Relaxed structures: TaS2

In TaS2, every Ta atom was replaced by V or Nb. Each began in the structure of TaS2, and the atoms and the lattice relaxed within its symmetry.

TaS2 (R3m), relaxed in rev-vdW-DF2 (VASP):
{"group": "R3m", "cell": {"a": 3.335, "c": 35.537}, "sites": [["S", "3a", 0, 0, 0.2899], ["S", "3a", 0, 0, 0.4554], ["S", "3a", 0, 0, 0.5431], ["S", "3a", 0, 0, 0.7104], ["Ta", "3a", 0, 0, 0.0001], ["Ta", "3a", 0, 0, 0.1658]]}

VS2 (R3m), relaxed in rev-vdW-DF2 (VASP):
{"group": "R3m", "cell": {"a": 3.159, "c": 34.449}, "sites": [["S", "3a", 0, 0, 0.2905], ["S", "3a", 0, 0, 0.458], ["S", "3a", 0, 0, 0.5435], ["S", "3a", 0, 0, 0.7092], ["V", "3a", 0, 0, 0.8343], ["V", "3a", 0, 0, 0.9998]]}

VS2 (R3m), relaxed in r2SCAN+D3(BJ) (VASP):
{"group": "R3m", "cell": {"a": 3.164, "c": 34.745}, "sites": [["S", "3a", 0, 0, 0.2916], ["S", "3a", 0, 0, 0.4574], ["S", "3a", 0, 0, 0.5414], ["S", "3a", 0, 0, 0.7084], ["V", "3a", 0, 0, 0], ["V", "3a", 0, 0, 0.1659]]}

NbS2 (R3m), relaxed in rev-vdW-DF2 (VASP):
{"group": "R3m", "cell": {"a": 3.336, "c": 35.274}, "sites": [["Nb", "3a", 0, 0, 0.0003], ["Nb", "3a", 0, 0, 0.1657], ["S", "3a", 0, 0, 0.2895], ["S", "3a", 0, 0, 0.455], ["S", "3a", 0, 0, 0.5434], ["S", "3a", 0, 0, 0.711]]}

VS2 (R3m), held on the lattice of TaS2, spin-polarized, relaxed in rev-vdW-DF2 (VASP):
{"group": "R3m", "cell": {"a": 3.335, "c": 35.534}, "sites": [["S", "3a", 0, 0, 0.2941], ["S", "3a", 0, 0, 0.4583], ["S", "3a", 0, 0, 0.5396], ["S", "3a", 0, 0, 0.7067], ["V", "3a", 0, 0, 0.0004], ["V", "3a", 0, 0, 0.1655]]}

VS2 (R3m), held on the lattice of TaS2, spin-polarized, relaxed in r2SCAN+D3(BJ) (VASP):
{"group": "R3m", "cell": {"a": 3.342, "c": 35.714}, "sites": [["S", "3a", 0, 0, 0.2944], ["S", "3a", 0, 0, 0.4589], ["S", "3a", 0, 0, 0.5397], ["S", "3a", 0, 0, 0.7057], ["V", "3a", 0, 0, 0.0001], ["V", "3a", 0, 0, 0.1659]]}
